Relaxed structures: Y2Cl3

Biaxial strain was applied to Y2Cl3 in the (001) plane. Positive strain is tensile. The atoms and the rest of the lattice relaxed, so that the only stress is the imposed one.

Y2Cl3 (C2/m), relaxed in PBE (GPAW) (doubtful):
{"group": "C2/m", "cell": {"a": 15.7, "b": 3.845, "c": 10.315, "beta": 119.66}, "sites": [["Cl", "4i", 0.0434, 0, 0.7384], ["Cl", "4i", 0.1613, 0.5, 0.5067], ["Cl", "4i", 0.2246, 0, 0.1179], ["Y", "4i", 0.0855, 0.5, 0.9516], ["Y", "4i", 0.1378, 0, 0.2908]]}

Y2Cl3 (C2/m), +1.2% biaxial strain in the (001) plane, relaxed in PBE (GPAW) (doubtful):
{"group": "C2/m", "cell": {"a": 15.888, "b": 3.891, "c": 10.315, "beta": 120.19}, "sites": [["Cl", "4i", 0.0417, 0, 0.7384], ["Cl", "4i", 0.1627, 0.5, 0.506], ["Cl", "4i", 0.2222, 0, 0.1165], ["Y", "4i", 0.0843, 0.5, 0.9514], ["Y", "4i", 0.1374, 0, 0.2902]]}

Y2Cl3 (C2/m), +2.4% biaxial strain in the (001) plane, relaxed in PBE (GPAW) (doubtful):
{"group": "C2/m", "cell": {"a": 16.077, "b": 3.938, "c": 10.313, "beta": 120.68}, "sites": [["Cl", "4i", 0.0399, 0, 0.7382], ["Cl", "4i", 0.164, 0.5, 0.5053], ["Cl", "4i", 0.2197, 0, 0.1149], ["Y", "4i", 0.0831, 0.5, 0.9511], ["Y", "4i", 0.1372, 0, 0.2896]]}

Y2Cl3 (C2/m), +3.6% biaxial strain in the (001) plane, relaxed in PBE (GPAW) (doubtful):
{"group": "C2/m", "cell": {"a": 16.264, "b": 3.984, "c": 10.302, "beta": 121.08}, "sites": [["Cl", "4i", 0.0378, 0, 0.7372], ["Cl", "4i", 0.1655, 0.5, 0.505], ["Cl", "4i", 0.2169, 0, 0.1129], ["Y", "4i", 0.0817, 0.5, 0.9503], ["Y", "4i", 0.1368, 0, 0.2891]]}

Y2Cl3 (C2/m), +3.6% biaxial strain in the (001) plane, other dimensions held, relaxed in PBE (GPAW) (doubtful):
{"group": "C2/m", "cell": {"a": 16.265, "b": 3.984, "c": 10.407, "beta": 120.56}, "sites": [["Cl", "4i", 0.0389, 0, 0.7411], ["Cl", "4i", 0.1655, 0.5, 0.5036], ["Cl", "4i", 0.2165, 0, 0.1133], ["Y", "4i", 0.0818, 0.5, 0.9516], ["Y", "4i", 0.1367, 0, 0.2891]]}
